Relaxed structures: BaYCuCoO5

A uniaxial stress strained BaYCuCoO5 along [100]. Positive strain is tensile. The atoms and the rest of the lattice relaxed, so that the only stress is the imposed one.

BaYCuCoO5 (P4mm), spin-polarized, relaxed in PBEsol (VASP):
{"group": "P4mm", "cell": {"a": 3.811, "c": 7.419}, "sites": [["Ba", "1a", 0, 0, 0.9714], ["Co", "1b", 0.5, 0.5, 0.7007], ["Cu", "1b", 0.5, 0.5, 0.2422], ["O", "1b", 0.5, 0.5, 0.9468], ["O", "2c", 0, 0.5, 0.2766], ["O", "2c", 0, 0.5, 0.6557], ["Y", "1a", 0, 0, 0.4624]]}

BaYCuCoO5 (P4mm), +1% uniaxial strain along [100], spin-polarized, relaxed in PBEsol (VASP):
{"group": "Pmm2", "cell": {"a": 3.792, "b": 3.849, "c": 7.406}, "sites": [["Ba", "1a", 0, 0, 0.0289], ["Co", "1d", 0.5, 0.5, 0.2992], ["Cu", "1d", 0.5, 0.5, 0.7579], ["O", "1b", 0, 0.5, 0.3451], ["O", "1b", 0, 0.5, 0.7224], ["O", "1c", 0.5, 0, 0.3433], ["O", "1c", 0.5, 0, 0.7247], ["O", "1d", 0.5, 0.5, 0.0529], ["Y", "1a", 0, 0, 0.5376]]}

BaYCuCoO5 (P4mm), +2% uniaxial strain along [100], spin-polarized, relaxed in PBEsol (VASP):
{"group": "Pmm2", "cell": {"a": 3.774, "b": 3.887, "c": 7.394}, "sites": [["Ba", "1a", 0, 0, 0.0291], ["Co", "1d", 0.5, 0.5, 0.299], ["Cu", "1d", 0.5, 0.5, 0.7581], ["O", "1b", 0, 0.5, 0.3459], ["O", "1b", 0, 0.5, 0.7214], ["O", "1c", 0.5, 0, 0.3425], ["O", "1c", 0.5, 0, 0.7258], ["O", "1d", 0.5, 0.5, 0.0525], ["Y", "1a", 0, 0, 0.5377]]}

BaYCuCoO5 (P4mm), +3% uniaxial strain along [100], spin-polarized, relaxed in PBEsol (VASP):
{"group": "Pmm2", "cell": {"a": 3.757, "b": 3.925, "c": 7.383}, "sites": [["Ba", "1a", 0, 0, 0.0294], ["Co", "1d", 0.5, 0.5, 0.2989], ["Cu", "1d", 0.5, 0.5, 0.7583], ["O", "1b", 0, 0.5, 0.3467], ["O", "1b", 0, 0.5, 0.7204], ["O", "1c", 0.5, 0, 0.3416], ["O", "1c", 0.5, 0, 0.7268], ["O", "1d", 0.5, 0.5, 0.0522], ["Y", "1a", 0, 0, 0.5378]]}

BaYCuCoO5 (P4mm), +3% uniaxial strain along [100], other dimensions held, spin-polarized, relaxed in PBEsol (VASP) (doubtful: a control may not isolate what it is meant to, or may not be quite as described):
{"group": "Pmm2", "cell": {"a": 3.811, "b": 3.925, "c": 7.419}, "sites": [["Ba", "1a", 0, 0, 0.0302], ["Co", "1d", 0.5, 0.5, 0.3038], ["Cu", "1d", 0.5, 0.5, 0.7586], ["O", "1b", 0, 0.5, 0.3431], ["O", "1b", 0, 0.5, 0.7189], ["O", "1c", 0.5, 0, 0.3423], ["O", "1c", 0.5, 0, 0.7251], ["O", "1d", 0.5, 0.5, 0.0515], ["Y", "1a", 0, 0, 0.5387]]}
